Relaxed structures: Ga2GeSe

In Ga2GeSe at 4 GPa, every Se atom was replaced by S or Te. Each began in the structure of Ga2GeSe, and the atoms and the lattice relaxed at 4 GPa within its symmetry.

Ga2GeSe (I-42d), at 4 GPa, relaxed in MS2 (GPAW):
{"group": "I-42d", "cell": {"a": 5.628, "c": 11.37}, "sites": [["Ga", "8d", 0.2313, 0.75, 0.125], ["Ge", "4a", 0, 0, 0], ["Se", "4b", 0, 0, 0.5]]}

Ga2GeSe (I-42d), at 4 GPa, relaxed in LDA (CP2K):
{"group": "I-42d", "cell": {"a": 5.558, "c": 11.226}, "sites": [["Ga", "8d", 0.2307, 0.75, 0.125], ["Ge", "4a", 0, 0, 0], ["Se", "4b", 0, 0, 0.5]]}

Ga2GeS (I-42d), at 4 GPa, relaxed in HSE06 (our DFT code):
{"group": "I-42d", "cell": {"a": 5.499, "c": 11.164}, "sites": [["Ga", "8d", 0.2467, 0.75, 0.125], ["Ge", "4a", 0, 0, 0], ["S", "4b", 0, 0, 0.5]]}

Ga2GeS (I-42d), at 4 GPa, relaxed in PBEsol (our DFT code):
{"group": "I-42d", "cell": {"a": 5.468, "c": 11.082}, "sites": [["Ga", "8d", 0.2479, 0.75, 0.125], ["Ge", "4a", 0, 0, 0], ["S", "4b", 0, 0, 0.5]]}

Ga2GeS (I-42d), at 4 GPa, relaxed in r2SCAN (our DFT code):
{"group": "I-42d", "cell": {"a": 5.481, "c": 11.126}, "sites": [["Ga", "8d", 0.2458, 0.75, 0.125], ["Ge", "4a", 0, 0, 0], ["S", "4b", 0, 0, 0.5]]}

Ga2GeS (I-42d), at 4 GPa, relaxed in MS2 (GPAW):
{"group": "I-42d", "cell": {"a": 5.503, "c": 11.16}, "sites": [["Ga", "8d", 0.2456, 0.75, 0.125], ["Ge", "4a", 0, 0, 0], ["S", "4b", 0, 0, 0.5]]}

Ga2GeTe (I-42d), at 4 GPa, relaxed in HSE06 (our DFT code):
{"group": "I-42d", "cell": {"a": 5.848, "c": 11.725}, "sites": [["Ga", "8d", 0.2078, 0.75, 0.125], ["Ge", "4a", 0, 0, 0], ["Te", "4b", 0, 0, 0.5]]}

Ga2GeTe (I-42d), at 4 GPa, relaxed in PBEsol (our DFT code):
{"group": "I-42d", "cell": {"a": 5.81, "c": 11.652}, "sites": [["Ga", "8d", 0.208, 0.75, 0.125], ["Ge", "4a", 0, 0, 0], ["Te", "4b", 0, 0, 0.5]]}

Ga2GeTe (I-42d), at 4 GPa, relaxed in r2SCAN (our DFT code):
{"group": "I-42d", "cell": {"a": 5.833, "c": 11.69}, "sites": [["Ga", "8d", 0.2066, 0.75, 0.125], ["Ge", "4a", 0, 0, 0], ["Te", "4b", 0, 0, 0.5]]}

Ga2GeTe (I-42d), at 4 GPa, relaxed in MS2 (GPAW):
{"group": "I-42d", "cell": {"a": 5.823, "c": 11.683}, "sites": [["Ga", "8d", 0.2092, 0.75, 0.125], ["Ge", "4a", 0, 0, 0], ["Te", "4b", 0, 0, 0.5]]}

Ga2GeTe (I-42d), at 4 GPa, relaxed in LDA (CP2K):
{"group": "I-42d", "cell": {"a": 5.764, "c": 11.568}, "sites": [["Ga", "8d", 0.2068, 0.75, 0.125], ["Ge", "4a", 0, 0, 0], ["Te", "4b", 0, 0, 0.5]]}
